Computed properties of HfNb2N (P4/nmm)

This crystal was derived from HfTa2N (P4/nmm) by replacing Ta by Nb.

r2SCAN: meta-GGA DFT (our DFT code), gave the structure
PBEsol: plane-wave DFT (our DFT code), relaxed for itself

Computing times, on virtual CPUs of a shared AMD EPYC server
Method | k-points | One run
r2SCAN (our DFT code) | 11×11×4 | 50 s on 1 CPU
PBEsol (our DFT code) | 11×11×4 | 33 s on 1 CPU
r2SCAN+SOC (VASP) | 11×11×4 | not given
MS1 (VASP) | 11×11×4 | not given
r2SCAN+D3(BJ) (our DFT code) | 11×11×4 | 27 s on 1 CPU
HSE06 (our DFT code) | 9×9×3 | 57 s on 4 CPUs
PBEsol+DMFT (w2dynamics) | 12×12×4 | not given
One run is the wall time to compute the 8-atom cell from scratch, at fixed geometry with those k-points, plus any analysis of its bands, orbitals and charges, which differs between methods. DMFT's k-points and times are for primitive cells, which can have fewer atoms, and one run covers its bands and all the iterations of its loop.

The resistivity is only the part that phonons cause in a perfect, ordered crystal, by the Boltzmann equation with harmonic phonons and no thermal expansion. In tests, half of 74 compounds measured 1.1 to 2 times r2SCAN's value, or 1.2 to 2.1 times PBEsol's, in part from their defects. A quarter measured more, carbides often several times as much, and a few about a third less than was computed. Spin-orbit coupling is left out, and can matter with Hf: in tests with Ta, W, Re, Ir and Pt, leaving it out put the resistivity 4 to 36% low. The mean over directions is the inverse of the mean conductivity, and is near a polycrystal's value.

The crystal is tetragonal (P4/nmm). Its primitive cell in JSON:
{"lattice_angstrom": [[3.2771, 0.0, 0.0], [0.0, 3.2771, 0.0], [0.0, 0.0, 11.2384]], "species": ["N", "N", "Hf", "Hf", "Nb", "Nb", "Nb", "Nb"], "fractional": [[0.5, 0.0, 0.9067], [0.0, 0.5, 0.0933], [0.5, 0.0, 0.1001], [0.0, 0.5, 0.8999], [0.5, 0.0, 0.4259], [0.0, 0.5, 0.5741], [0.5, 0.0, 0.7137], [0.0, 0.5, 0.2863]]}

Method | Formation energy (eV/atom) | Volume per atom (Å³) | Resistivity from phonons at 300 K (mean over directions), in μΩ cm | Bulk modulus (GPa)
r2SCAN | −0.898 | 15.09 | 39.5 | n/a
PBEsol | −0.892 | 14.74 | 33.4 | 210

It has no band gap in r2SCAN, and the states at the Fermi level are mainly Nb d. It has none in HSE06 either. Dynamical mean-field theory (PBEsol+DMFT in w2dynamics; U = 3.1 eV and J = 0.48 eV on Nb d; a static U of 6 eV on N p) describes the paramagnet at 600 K. Such results depend on U and J, and some true Mott insulators stay metals. The paramagnet is a Fermi liquid. It has a mass enhancement of 1.1 and no large unscreened d moment.

At 0 K, r2SCAN finds no imaginary vibration in a supercell of 256 atoms.